Relaxed structures: SnRuAs2

Hydrostatic pressure was applied to SnRuAs2. The atoms and the lattice relaxed at each pressure.

SnRuAs2 (R3m), unstable to distortion according to a learned potential, relaxed in PBE (VASP):
{"group": "R3m", "cell": {"a": 4.077, "c": 20.673}, "sites": [["As", "3a", 0, 0, 0.39], ["As", "3a", 0, 0, 0.8608], ["Ru", "3a", 0, 0, 0.5054], ["Sn", "3a", 0, 0, 0.9938]]}

SnRuAs2 (R3m), unstable to distortion according to a learned potential, relaxed in TPSS (VASP):
{"group": "R3m", "cell": {"a": 4.062, "c": 20.489}, "sites": [["As", "3a", 0, 0, 0.3899], ["As", "3a", 0, 0, 0.8606], ["Ru", "3a", 0, 0, 0.5062], ["Sn", "3a", 0, 0, 0.9933]]}

SnRuAs2 (R3m), at 0.5 GPa, relaxed in PBEsol (GPAW) (doubtful):
{"group": "R3m", "cell": {"a": 4.024, "c": 20.108}, "sites": [["As", "3a", 0, 0, 0.3898], ["As", "3a", 0, 0, 0.8601], ["Ru", "3a", 0, 0, 0.5069], ["Sn", "3a", 0, 0, 0.9931]]}

SnRuAs2 (R3m), at 0.5 GPa, relaxed in PBE (VASP):
{"group": "R3m", "cell": {"a": 4.07, "c": 20.59}, "sites": [["As", "3a", 0, 0, 0.3899], ["As", "3a", 0, 0, 0.8608], ["Ru", "3a", 0, 0, 0.5057], ["Sn", "3a", 0, 0, 0.9936]]}

SnRuAs2 (R3m), at 0.5 GPa, relaxed in TPSS (VASP):
{"group": "R3m", "cell": {"a": 4.058, "c": 20.389}, "sites": [["As", "3a", 0, 0, 0.3898], ["As", "3a", 0, 0, 0.8604], ["Ru", "3a", 0, 0, 0.5066], ["Sn", "3a", 0, 0, 0.9932]]}

SnRuAs2 (R3m), at 1 GPa, relaxed in PBEsol (GPAW):
{"group": "R3m", "cell": {"a": 4.021, "c": 20.005}, "sites": [["As", "3a", 0, 0, 0.3898], ["As", "3a", 0, 0, 0.8599], ["Ru", "3a", 0, 0, 0.5074], ["Sn", "3a", 0, 0, 0.993]]}

SnRuAs2 (R3m), at 1 GPa, relaxed in PBE (VASP):
{"group": "R3m", "cell": {"a": 4.064, "c": 20.509}, "sites": [["As", "3a", 0, 0, 0.3899], ["As", "3a", 0, 0, 0.8607], ["Ru", "3a", 0, 0, 0.5059], ["Sn", "3a", 0, 0, 0.9935]]}

SnRuAs2 (R3m), at 1 GPa, relaxed in TPSS (VASP):
{"group": "R3m", "cell": {"a": 4.054, "c": 20.281}, "sites": [["As", "3a", 0, 0, 0.3898], ["As", "3a", 0, 0, 0.8602], ["Ru", "3a", 0, 0, 0.507], ["Sn", "3a", 0, 0, 0.993]]}

SnRuAs2 (R3m), at 2 GPa, relaxed in PBEsol (GPAW):
{"group": "R3m", "cell": {"a": 4.016, "c": 19.803}, "sites": [["As", "3a", 0, 0, 0.3898], ["As", "3a", 0, 0, 0.8592], ["Ru", "3a", 0, 0, 0.5083], ["Sn", "3a", 0, 0, 0.9928]]}

SnRuAs2 (R3m), at 2 GPa, relaxed in PBE (VASP):
{"group": "R3m", "cell": {"a": 4.054, "c": 20.347}, "sites": [["As", "3a", 0, 0, 0.3898], ["As", "3a", 0, 0, 0.8604], ["Ru", "3a", 0, 0, 0.5065], ["Sn", "3a", 0, 0, 0.9933]]}

SnRuAs2 (R3m), at 2 GPa, relaxed in TPSS (VASP):
{"group": "R3m", "cell": {"a": 4.049, "c": 20.043}, "sites": [["As", "3a", 0, 0, 0.3898], ["As", "3a", 0, 0, 0.8594], ["Ru", "3a", 0, 0, 0.5081], ["Sn", "3a", 0, 0, 0.9928]]}
